Relaxed structures: BiNbTe4

Biaxial strain was applied to BiNbTe4 in the (010) plane. Positive strain is tensile. Indices refer to the conventional cell of the ordered crystal (Imma). The atoms and the rest of the lattice relaxed, so that the only stress is the imposed one.

BiNbTe4 (Imma), relaxed in optB88-vdW (CP2K):
{"group": "Imma", "cell": {"a": 7.783, "b": 8.915, "c": 12.18}, "sites": [["Bi", "4b", 0, 0, 0.5], ["Nb", "4c", 0.25, 0.25, 0.25], ["Te", "8h", 0, 0.0128, 0.2443], ["Te", "8i", 0.2184, 0.25, 0.0169]]}

BiNbTe4 (Imma), -1% biaxial strain in the (010) plane, relaxed in r2SCAN (VASP):
{"group": "Imma", "cell": {"a": 7.592, "b": 9.009, "c": 12.072}, "sites": [["Bi", "4b", 0, 0, 0.5], ["Nb", "4c", 0.25, 0.25, 0.25], ["Te", "8h", 0, 0.0173, 0.2463], ["Te", "8i", 0.2216, 0.25, 0.0179]]}

BiNbTe4 (Imma), -1% biaxial strain in the (010) plane, relaxed in PBEsol (VASP):
{"group": "Imma", "cell": {"a": 7.416, "b": 8.865, "c": 11.791}, "sites": [["Bi", "4b", 0, 0, 0.5], ["Nb", "4c", 0.25, 0.25, 0.25], ["Te", "8h", 0, 0.013, 0.2425], ["Te", "8i", 0.2155, 0.25, 0.0141]]}

BiNbTe4 (Imma), -1% biaxial strain in the (010) plane, relaxed in optB88-vdW (CP2K):
{"group": "Imma", "cell": {"a": 7.705, "b": 9.037, "c": 12.06}, "sites": [["Bi", "4b", 0, 0, 0.5], ["Nb", "4c", 0.25, 0.25, 0.25], ["Te", "8h", 0, 0.0149, 0.2425], ["Te", "8i", 0.2195, 0.25, 0.0144]]}

BiNbTe4 (Imma), -0.5% biaxial strain in the (010) plane, relaxed in r2SCAN (VASP):
{"group": "Imma", "cell": {"a": 7.63, "b": 8.952, "c": 12.133}, "sites": [["Bi", "4b", 0, 0, 0.5], ["Nb", "4c", 0.25, 0.25, 0.25], ["Te", "8h", 0, 0.0164, 0.2472], ["Te", "8i", 0.2211, 0.25, 0.0191]]}

BiNbTe4 (Imma), -0.5% biaxial strain in the (010) plane, relaxed in PBEsol (VASP):
{"group": "Imma", "cell": {"a": 7.454, "b": 8.799, "c": 11.851}, "sites": [["Bi", "4b", 0, 0, 0.5], ["Nb", "4c", 0.25, 0.25, 0.25], ["Te", "8h", 0, 0.0118, 0.2436], ["Te", "8i", 0.2147, 0.25, 0.0153]]}

BiNbTe4 (Imma), -0.5% biaxial strain in the (010) plane, relaxed in optB88-vdW (CP2K):
{"group": "Imma", "cell": {"a": 7.744, "b": 8.973, "c": 12.121}, "sites": [["Bi", "4b", 0, 0, 0.5], ["Nb", "4c", 0.25, 0.25, 0.25], ["Te", "8h", 0, 0.0138, 0.2434], ["Te", "8i", 0.2189, 0.25, 0.0157]]}

BiNbTe4 (Imma), +0.5% biaxial strain in the (010) plane, relaxed in r2SCAN (VASP):
{"group": "Imma", "cell": {"a": 7.707, "b": 8.843, "c": 12.254}, "sites": [["Bi", "4b", 0, 0, 0.5], ["Nb", "4c", 0.25, 0.25, 0.25], ["Te", "8h", 0, 0.0147, 0.249], ["Te", "8i", 0.2203, 0.25, 0.0214]]}

BiNbTe4 (Imma), +0.5% biaxial strain in the (010) plane, relaxed in PBEsol (VASP):
{"group": "Imma", "cell": {"a": 7.529, "b": 8.674, "c": 11.97}, "sites": [["Bi", "4b", 0, 0, 0.5], ["Nb", "4c", 0.25, 0.25, 0.25], ["Te", "8h", 0, 0.0096, 0.2455], ["Te", "8i", 0.2134, 0.25, 0.0178]]}

BiNbTe4 (Imma), +0.5% biaxial strain in the (010) plane, relaxed in optB88-vdW (CP2K):
{"group": "Imma", "cell": {"a": 7.822, "b": 8.857, "c": 12.242}, "sites": [["Bi", "4b", 0, 0, 0.5], ["Nb", "4c", 0.25, 0.25, 0.25], ["Te", "8h", 0, 0.0119, 0.2453], ["Te", "8i", 0.2179, 0.25, 0.0182]]}

BiNbTe4 (Imma), +1% biaxial strain in the (010) plane, relaxed in r2SCAN (VASP):
{"group": "Imma", "cell": {"a": 7.745, "b": 8.793, "c": 12.315}, "sites": [["Bi", "4b", 0, 0, 0.5], ["Nb", "4c", 0.25, 0.25, 0.25], ["Te", "8h", 0, 0.0139, 0.2499], ["Te", "8i", 0.2201, 0.25, 0.0226]]}

BiNbTe4 (Imma), +1% biaxial strain in the (010) plane, relaxed in PBEsol (VASP):
{"group": "Imma", "cell": {"a": 7.566, "b": 8.616, "c": 12.029}, "sites": [["Bi", "4b", 0, 0, 0.5], ["Nb", "4c", 0.25, 0.25, 0.25], ["Te", "8h", 0, 0.0086, 0.2465], ["Te", "8i", 0.2129, 0.25, 0.0191]]}

BiNbTe4 (Imma), +1% biaxial strain in the (010) plane, relaxed in optB88-vdW (CP2K):
{"group": "Imma", "cell": {"a": 7.861, "b": 8.803, "c": 12.303}, "sites": [["Bi", "4b", 0, 0, 0.5], ["Nb", "4c", 0.25, 0.25, 0.25], ["Te", "8h", 0, 0.011, 0.2461], ["Te", "8i", 0.2176, 0.25, 0.0194]]}

BiNbTe4 (Imma), +1% biaxial strain in the (010) plane, other dimensions held, relaxed in r2SCAN (VASP):
{"group": "Imma", "cell": {"a": 7.745, "b": 8.894, "c": 12.315}, "sites": [["Bi", "4b", 0, 0, 0.5], ["Nb", "4c", 0.25, 0.25, 0.25], ["Te", "8h", 0, 0.0166, 0.2498], ["Te", "8i", 0.2217, 0.25, 0.0224]]}

BiNbTe4 (Imma), +1% biaxial strain in the (010) plane, other dimensions held, relaxed in PBEsol (VASP):
{"group": "Imma", "cell": {"a": 7.566, "b": 8.734, "c": 12.029}, "sites": [["Bi", "4b", 0, 0, 0.5], ["Nb", "4c", 0.25, 0.25, 0.25], ["Te", "8h", 0, 0.0118, 0.2464], ["Te", "8i", 0.2149, 0.25, 0.0189]]}

BiNbTe4 (Imma), +1% biaxial strain in the (010) plane, other dimensions held, relaxed in optB88-vdW (CP2K):
{"group": "Imma", "cell": {"a": 7.861, "b": 8.914, "c": 12.303}, "sites": [["Bi", "4b", 0, 0, 0.5], ["Nb", "4c", 0.25, 0.25, 0.25], ["Te", "8h", 0, 0.0139, 0.2459], ["Te", "8i", 0.2192, 0.25, 0.0192]]}
